Relaxed structures: Sc2S3

In Sc2S3, one Sc atom in 16 (site 1 of 2) was replaced by Na, Nb or Mo. All runs used one cell of 40 atoms, in which the atoms and the lattice relaxed.

Na substituting for Sc (site 1 of 2) in Sc2S3 (Fddd), 1 in 16, spin-polarized, relaxed in r2SCAN:
40
Lattice="-7.399 -0.0221 0 0.0309 10.4197 0 -0.0154 -5.2098 -11.1371" pbc="T T T"
S -5.49 -5.218 -11.132
Sc -5.557 -2.621 -11.053
S -5.624 -0.025 -11.132
S -7.39 2.529 -9.462
S -3.693 2.648 -9.462
S -3.639 -2.674 -9.336
S -0.076 -2.546 -9.336
Sc -0.001 0.047 -9.253
Sc -3.683 5.151 -9.253
Na -5.542 2.588 -7.495
Sc -1.857 -2.61 -7.431
S -1.809 -0.046 -7.36
S -1.875 5.245 -7.36
S -5.661 -0.105 -7.321
S -5.422 5.282 -7.321
S -3.619 -2.608 -5.571
Sc -3.746 0.012 -5.649
Sc -7.337 5.164 -5.649
S -0.065 7.806 -5.571
Sc -0.005 0.012 -5.513
Sc -3.679 5.187 -5.513
S -7.383 2.574 -5.417
S -3.7 2.602 -5.417
S -1.935 -0.057 -3.778
S -5.498 0.031 -3.762
S -5.586 5.145 -3.762
S -1.749 5.256 -3.778
Sc -5.542 2.588 -3.664
Sc -1.827 7.809 -3.713
Sc -3.703 -0.011 -1.874
Sc -7.38 5.188 -1.874
S -0.017 7.757 -1.853
S -3.636 7.861 -1.853
S -3.758 2.547 -1.768
S -7.325 2.63 -1.768
Sc -5.526 7.798 -0.051
S -1.925 0.011 -0.027
Sc -1.842 2.599 -0.044
S -1.759 5.188 -0.027
Sc -1.827 7.809 -0.002

Na substituting for Sc (site 1 of 2) in Sc2S3 (Fddd), 1 in 16, spin-polarized, relaxed in PBEsol (doubtful):
40
Lattice="-7.3267 -0.0166 0 0.0233 10.2698 0 -0.0117 -5.1349 -10.9574" pbc="T T T"
Sc -5.501 -2.58 -10.885
S 0.001 2.532 -9.303
S -3.653 2.594 -9.303
S -3.614 -2.612 -9.171
S -0.061 -2.531 -9.171
Sc -7.313 0.029 -9.097
Sc -3.666 5.081 -9.097
Sc -1.838 -2.572 -7.307
S -1.798 -0.025 -7.26
Na -5.489 2.555 -7.327
S -1.854 5.151 -7.26
S -5.59 -0.14 -7.223
S -5.389 5.25 -7.223
Sc -3.705 0.035 -5.557
Sc -7.273 5.075 -5.557
S -3.606 -2.566 -5.481
S -0.046 7.692 -5.481
Sc -7.326 0.011 -5.433
Sc -3.653 5.099 -5.433
S -3.622 2.565 -5.301
S -0.029 2.562 -5.301
S -5.454 0.014 -3.689
S -1.9 -0.04 -3.698
S -5.524 5.096 -3.689
S -1.752 5.167 -3.698
Sc -1.814 7.698 -3.668
Sc -5.489 2.555 -3.626
Sc -3.664 -0.005 -1.847
S -3.71 2.533 -1.751
S -7.269 2.577 -1.751
Sc 0.012 5.131 -1.847
S -3.62 7.731 -1.843
S -0.008 7.665 -1.843
Sc -5.478 7.69 -0.053
S -5.444 -0.005 -0.003
S -1.889 0.01 -0.024
Sc -1.826 2.563 -0.034
S -5.534 5.115 -0.003
S -1.763 5.117 -0.024
Sc -1.814 7.698 -0.014

Nb substituting for Sc (site 1 of 2) in Sc2S3 (Fddd), 1 in 16, spin-polarized, relaxed in r2SCAN:
40
Lattice="-7.4093 0.0087 0 -0.0122 10.4044 0 0.0061 -5.2022 -10.9988" pbc="T T T"
S -1.777 0.003 -10.99
S -1.934 5.203 -10.99
Sc -5.554 -2.595 -10.939
Sc -1.855 2.603 -10.916
S -3.644 -2.651 -9.224
S -0.054 -2.547 -9.224
S -7.338 2.601 -9.174
S -3.782 2.614 -9.174
Sc -7.382 0.036 -9.142
Sc -3.738 5.179 -9.142
Sc -1.849 -2.599 -7.348
S -5.6 0.036 -7.289
S -1.782 -0.037 -7.284
Nb -5.56 2.608 -7.317
S -5.52 5.18 -7.289
S -1.929 5.244 -7.284
Sc -3.708 0.019 -5.579
Sc -7.412 5.196 -5.579
S -3.632 -2.591 -5.502
Sc -7.391 -0.012 -5.458
S -7.329 2.594 -5.542
S -3.791 2.621 -5.542
Sc -3.729 5.227 -5.458
S -0.079 7.797 -5.502
S -1.909 -0.045 -3.731
S -5.488 0.06 -3.734
S -5.632 5.155 -3.734
S -1.802 5.251 -3.731
Sc -1.861 7.805 -3.667
Sc -5.56 2.608 -3.638
Sc -3.692 -0.001 -1.839
S -3.768 2.56 -1.786
S -7.352 2.655 -1.786
Sc -0.019 5.208 -1.839
S -3.649 7.849 -1.753
S -0.074 7.762 -1.753
Sc -1.855 2.603 -0.043
S -5.628 5.217 -0.002
Sc -5.566 7.81 -0.048
S -5.504 10.403 -0.002

Nb substituting for Sc (site 1 of 2) in Sc2S3 (Fddd), 1 in 16, spin-polarized, relaxed in PBEsol (doubtful):
40
Lattice="-7.2876 0.0163 0 -0.0228 10.2302 0 0.0114 -5.1151 -10.8315" pbc="T T T"
Sc -5.46 -2.545 -10.794
S -5.501 0.022 -10.818
S -1.788 0.008 -10.829
Sc -5.471 2.57 -10.829
Sc -1.828 2.562 -10.762
S -5.442 5.117 -10.818
S -1.867 5.116 -10.829
S -3.604 -2.579 -9.055
S -0.028 -2.528 -9.055
Sc -0.003 0.006 -9.021
S -3.686 2.549 -8.982
S -7.257 2.591 -8.982
Sc -3.653 5.117 -9.021
Nb -5.471 2.57 -7.261
Sc -1.816 -2.553 -7.231
S -1.778 -0.011 -7.194
S -5.475 0.079 -7.217
S -5.468 5.061 -7.217
S -1.877 5.134 -7.194
Sc -3.628 0.003 -5.464
S -7.234 2.565 -5.479
S -3.709 2.575 -5.479
Sc -0.028 5.12 -5.464
S -3.603 -2.548 -5.414
Sc -7.28 0.001 -5.384
Sc -3.662 5.138 -5.384
S -0.052 7.671 -5.414
S -5.42 0.038 -3.667
S -1.85 -0.009 -3.65
S -5.523 5.102 -3.667
S -1.806 5.132 -3.65
Sc -5.471 2.57 -3.61
Sc -1.839 7.677 -3.58
Sc -3.642 -0.001 -1.809
S -3.691 2.544 -1.779
S -7.252 2.595 -1.779
Sc -0.013 5.124 -1.809
S -3.628 7.697 -1.746
S -0.05 7.657 -1.746
Sc -1.828 2.562 -0.041

Mo substituting for Sc (site 1 of 2) in Sc2S3 (Fddd), 1 in 16, spin-polarized, relaxed in r2SCAN:
40
Lattice="-7.4117 0.0097 0 -0.0135 10.3968 0 0.0068 -5.1984 -11.0019" pbc="T T T"
S -1.779 0.003 -10.994
S -1.934 5.2 -10.994
Sc -5.555 -2.592 -10.949
Sc -1.856 2.602 -10.91
S -3.645 -2.649 -9.224
S -0.054 -2.544 -9.224
Sc -7.395 0.033 -9.151
S -7.342 2.585 -9.178
S -3.783 2.628 -9.178
Sc -3.729 5.18 -9.151
Sc -1.85 -2.597 -7.348
S -1.783 -0.04 -7.284
S -5.599 0.089 -7.294
Mo -5.562 2.606 -7.327
S -5.525 5.124 -7.294
S -1.93 5.243 -7.284
Sc -3.701 0.021 -5.574
S -7.32 2.596 -5.553
S -3.804 2.617 -5.553
Sc -0.012 5.182 -5.574
S -3.635 -2.59 -5.504
Sc -7.4 -0.002 -5.456
Sc -3.724 5.215 -5.456
S -0.078 7.793 -5.504
S -1.909 -0.039 -3.732
S -5.49 0.057 -3.738
Sc -5.562 2.606 -3.669
S -5.634 5.156 -3.738
S -1.804 5.242 -3.732
Sc -1.863 7.8 -3.655
Sc -3.702 -0.002 -1.837
S -3.77 2.557 -1.784
S -7.354 2.656 -1.784
Sc -0.01 5.205 -1.837
S -3.649 7.846 -1.755
S -0.077 7.754 -1.755
Sc -1.856 2.602 -0.049
S -5.631 5.211 0.001
Sc -5.569 7.805 -0.015
S -5.507 10.399 0.001

Mo substituting for Sc (site 1 of 2) in Sc2S3 (Fddd), 1 in 16, spin-polarized, relaxed in PBEsol:
40
Lattice="-7.3146 0.0154 0 -0.0216 10.2453 0 0.0108 -5.1226 -10.8319" pbc="T T T"
Sc -5.481 -2.55 -10.789
S -5.525 0.02 -10.827
S -1.779 0.005 -10.823
Sc -5.491 2.573 -10.82
S -5.458 5.126 -10.827
S -1.889 5.126 -10.823
Sc -1.834 2.565 -10.737
S -3.611 -2.594 -9.064
S -0.036 -2.521 -9.064
Sc -7.296 0.047 -9.008
S -7.264 2.587 -8.995
S -3.719 2.559 -8.995
Sc -3.687 5.099 -9.008
Sc -1.823 -2.557 -7.236
S -1.773 -0.014 -7.19
S -5.501 0.087 -7.206
Mo -5.491 2.573 -7.23
S -5.481 5.059 -7.206
S -1.896 5.145 -7.19
Sc -3.648 0.025 -5.481
S -7.245 2.562 -5.488
S -3.738 2.584 -5.488
Sc -0.02 5.105 -5.481
S -3.608 -2.548 -5.419
Sc -7.299 0.005 -5.385
Sc -3.684 5.141 -5.385
S -0.06 7.679 -5.419
S -5.431 0.043 -3.67
S -1.866 -0.016 -3.659
S -5.552 5.103 -3.67
S -1.802 5.147 -3.659
Sc -5.491 2.573 -3.623
Sc -1.845 7.688 -3.593
Sc -3.653 -0.001 -1.808
S -3.71 2.541 -1.776
S -7.273 2.604 -1.776
Sc -0.015 5.132 -1.808
S -3.623 7.715 -1.734
S -0.067 7.661 -1.734
Sc -1.834 2.565 -0.042
